Relaxed structures: Au5Sn

In Au5Sn, every Sn atom was replaced by Cu, Sb or Bi. Each began in the structure of Au5Sn, and the atoms and the lattice relaxed within its symmetry.

Au5Cu (R32), relaxed in PBE (VASP):
{"group": "R32", "cell": {"a": 4.977, "c": 14.371}, "sites": [["Au", "6c", 0, 0, 0.3336], ["Au", "9e", 0, 0.6631, 0.5], ["Cu", "3a", 0, 0, 0]]}
